Relaxed structures: RuCoGaAl

In RuCoGaAl, every Ga atom was replaced by Ge, Cd, In or Sn. Each began in the structure of RuCoGaAl, and the atoms and the lattice relaxed within its symmetry.

RuCoSnAl (P4mm), held on the lattice of RuCoGaAl, spin-polarized, relaxed in PBE (VASP):
{"group": "P4mm", "cell": {"a": 2.959, "c": 5.857}, "sites": [["Al", "1a", 0, 0, 0.5064], ["Co", "1b", 0.5, 0.5, 0.738], ["Ru", "1b", 0.5, 0.5, 0.2669], ["Sn", "1a", 0, 0, 0.9886]]}
